Relaxed structures: SnBiSbTe4

Sheets with different numbers of (0001) layers were taken from layered SnBiSbTe4, stacked as in the bulk. Each sheet stands free in vacuum, and its atoms and in-plane lattice relaxed.

SnBiSbTe4 (R3m), relaxed in rev-vdW-DF2 (Quantum ESPRESSO):
{"group": "R3m", "cell": {"a": 4.402, "c": 41.708}, "sites": [["Bi", "3a", 0, 0, 0.5733], ["Sb", "3a", 0, 0, 0.4263], ["Sn", "3a", 0, 0, 0.0011], ["Te", "3a", 0, 0, 0.1325], ["Te", "3a", 0, 0, 0.2892], ["Te", "3a", 0, 0, 0.7124], ["Te", "3a", 0, 0, 0.8651]]}

A sheet of SnBiSbTe4 (R3m), 2 layers, relaxed in rev-vdW-DF2 (Quantum ESPRESSO):
14
Lattice="4.3834 0 0 -2.1917 3.7961 0 0 0 38.0744" pbc="T T F"
Te 0 0 6.432
Bi 0 2.531 8.154
Te 2.192 1.265 10.234
Sn 0 0 12.118
Te 0 2.531 14.004
Sb 2.192 1.265 15.974
Te 0 0 17.636
Te 0 2.531 20.439
Bi 2.192 1.265 22.183
Te 0 0 24.251
Sn 0 2.531 26.149
Te 2.192 1.265 28.022
Sb 0 0 30.003
Te 0 2.531 31.644
